Relaxed structures: Ta2NbWSe8

In Ta2NbWSe8, one Se atom in 16 (next to 1 Ta and 2 W) was replaced by N, P or Bi. All runs used one cell of 24 atoms, in which the atoms and the lattice relaxed.

Ta2NbWSe8 (Pmm2), relaxed in rVV10:
{"group": "Pmm2", "cell": {"a": 3.461, "b": 13.045, "c": 6.013}, "sites": [["Nb", "1c", 0.5, 0, 0.8249], ["Se", "2g", 0, 0.1326, 0.666], ["Se", "2g", 0, 0.3732, 0.3302], ["Se", "2h", 0.5, 0.1287, 0.1661], ["Se", "2h", 0.5, 0.3699, 0.8368], ["Ta", "1a", 0, 0, 0.3416], ["Ta", "1b", 0, 0.5, 0.6728], ["W", "1d", 0.5, 0.5, 0.1624]]}

N substituting for Se (next to 1 Ta and 2 W) in Ta2NbWSe8 (Pmm2), 1 in 16, relaxed in r2SCAN+rVV10:
24
Lattice="-6.7813 0 0 3.3907 0.0105 5.8882 0 13.0408 0.0235" pbc="T T T"
Se -5.108 8.244 0.932
Se -1.674 8.244 0.932
Se -5.101 4.949 0.954
Se -1.681 4.949 0.954
Nb -5.094 0.006 1.055
Nb -1.687 0.006 1.055
Ta -3.391 6.6 1.912
Se -3.391 1.719 1.977
Se 0 1.727 1.973
Se -3.391 11.338 2.004
Se 0 11.33 2.009
Ta 0 6.602 2.123
Ta -3.391 0.01 3.883
Ta 0 0.019 3.878
Se 0 4.704 3.949
N 0 7.534 3.948
Se -3.391 5.023 3.963
Se -3.391 8.193 3.952
W -1.49 6.601 4.845
W 1.49 6.601 4.845
Se -1.698 1.662 4.926
Se 1.698 1.662 4.926
Se -1.693 11.404 4.95
Se 1.693 11.404 4.95

N substituting for Se (next to 1 Ta and 2 W) in Ta2NbWSe8 (Pmm2), 1 in 16, relaxed in rVV10:
24
Lattice="-6.8748 0 0 3.4374 0.0085 5.9643 0 13.0699 0.0194" pbc="T T T"
Se -5.178 8.293 0.946
Se -1.697 8.293 0.946
Se -5.172 4.932 0.966
Se -1.703 4.932 0.966
Nb -5.161 0.007 1.051
Nb -1.713 0.007 1.051
Ta -3.437 6.614 1.929
Se -3.437 1.745 2.004
Se 0 1.749 2
Se -3.437 11.345 2.026
Se 0 11.339 2.032
Ta 0 6.619 2.144
Ta -3.437 0.01 3.95
Ta 0 0.018 3.947
Se 0 4.683 3.997
Se -3.437 5.01 4.013
N 0 7.544 3.994
Se -3.437 8.237 3.997
W -1.516 6.617 4.911
W 1.516 6.617 4.911
Se -1.723 1.702 4.987
Se 1.723 1.702 4.987
Se -1.716 11.392 5.005
Se 1.716 11.392 5.005

P substituting for Se (next to 1 Ta and 2 W) in Ta2NbWSe8 (Pmm2), 1 in 16, relaxed in r2SCAN+rVV10:
24
Lattice="-6.8176 0 0 3.4088 0.0001 5.9368 0 12.942 0.0002" pbc="T T T"
Se -5.112 4.853 0.96
Se -1.706 4.853 0.96
Se -5.127 8.148 0.959
Se -1.69 8.148 0.959
Nb -5.128 12.924 1.053
Nb -1.69 12.924 1.053
Ta -3.409 6.506 1.945
Se -3.409 1.68 1.986
Se 0 1.698 1.982
Ta 0 6.503 2.048
Se -3.409 11.225 1.983
Se 0 11.211 1.989
Ta -3.409 12.92 3.904
Ta 0 12.932 3.892
Se 0 4.753 3.974
Se -3.409 4.921 3.984
P 0 8.046 3.978
Se -3.409 8.105 3.985
W -1.567 6.52 4.916
W 1.567 6.52 4.916
Se -1.705 1.621 4.956
Se 1.705 1.621 4.956
Se -1.698 11.279 4.954
Se 1.698 11.279 4.954

P substituting for Se (next to 1 Ta and 2 W) in Ta2NbWSe8 (Pmm2), 1 in 16, relaxed in rVV10:
24
Lattice="-6.9101 0 0 3.455 0.0005 6.016 0 12.9933 0.001" pbc="T T T"
Se -5.181 4.841 0.974
Se -1.729 4.841 0.974
Se -5.196 8.208 0.973
Se -1.714 8.208 0.973
Nb -5.194 12.977 1.059
Nb -1.716 12.977 1.059
Se -3.455 1.708 2.016
Se 0 1.723 2.011
Ta -3.455 6.53 1.957
Se 0 11.242 2.021
Se -3.455 11.253 2.014
Ta 0 6.528 2.063
Se 0 4.751 4.024
Se -3.455 4.917 4.034
P 0 8.078 4.025
Se -3.455 8.157 4.031
Ta -3.455 12.974 3.97
Ta 0 12.988 3.962
Se -1.73 1.66 5.024
Se 1.73 1.66 5.024
W -1.595 6.548 4.988
W 1.595 6.548 4.988
Se -1.721 11.297 5.022
Se 1.721 11.297 5.022

Bi substituting for Se (next to 1 Ta and 2 W) in Ta2NbWSe8 (Pmm2), 1 in 16, relaxed in r2SCAN+rVV10:
24
Lattice="-6.817 0 0 3.4085 0.0084 5.9075 0 13.224 0.0185" pbc="T T T"
Nb -5.077 0.037 1.035
Nb -1.74 0.037 1.035
Se -5.124 4.888 0.962
Se -1.693 4.888 0.962
Se -5.109 8.18 0.991
Se -1.708 8.18 0.991
Se 0 1.732 1.952
Se -3.409 1.768 1.96
Ta -3.409 6.534 1.997
Ta 0 6.494 2.049
Se -3.409 11.527 1.984
Se 0 11.579 1.979
Ta -3.409 0.043 3.848
Ta 0 0.052 3.878
Se 0 4.839 3.976
Se -3.409 4.922 4.008
Se -3.409 8.168 3.971
Bi 0 8.764 4.012
Se -1.709 1.689 4.914
Se 1.709 1.689 4.914
W -1.63 6.533 4.89
W 1.63 6.533 4.89
Se -1.707 11.632 4.938
Se 1.707 11.632 4.938

Bi substituting for Se (next to 1 Ta and 2 W) in Ta2NbWSe8 (Pmm2), 1 in 16, relaxed in rVV10:
24
Lattice="-6.9024 0 0 3.4512 0.0052 5.9839 0 13.3094 0.0114" pbc="T T T"
Nb -5.151 0.039 1.046
Nb -1.751 0.039 1.046
Se -5.19 4.892 0.968
Se -1.713 4.892 0.968
Se -5.171 8.253 0.997
Se -1.731 8.253 0.997
Se -3.451 1.794 1.989
Se 0 1.768 1.982
Ta -3.451 6.572 2.013
Se -3.451 11.589 2.005
Se 0 11.633 2
Ta 0 6.532 2.075
Ta -3.451 0.043 3.913
Ta 0 0.055 3.935
Se 0 4.831 4.019
Se -3.451 8.236 4.015
Bi 0 8.861 4.048
Se -3.451 4.924 4.051
W -1.648 6.565 4.947
W 1.648 6.565 4.947
Se -1.73 1.724 4.982
Se 1.73 1.724 4.982
Se -1.729 11.684 4.998
Se 1.729 11.684 4.998
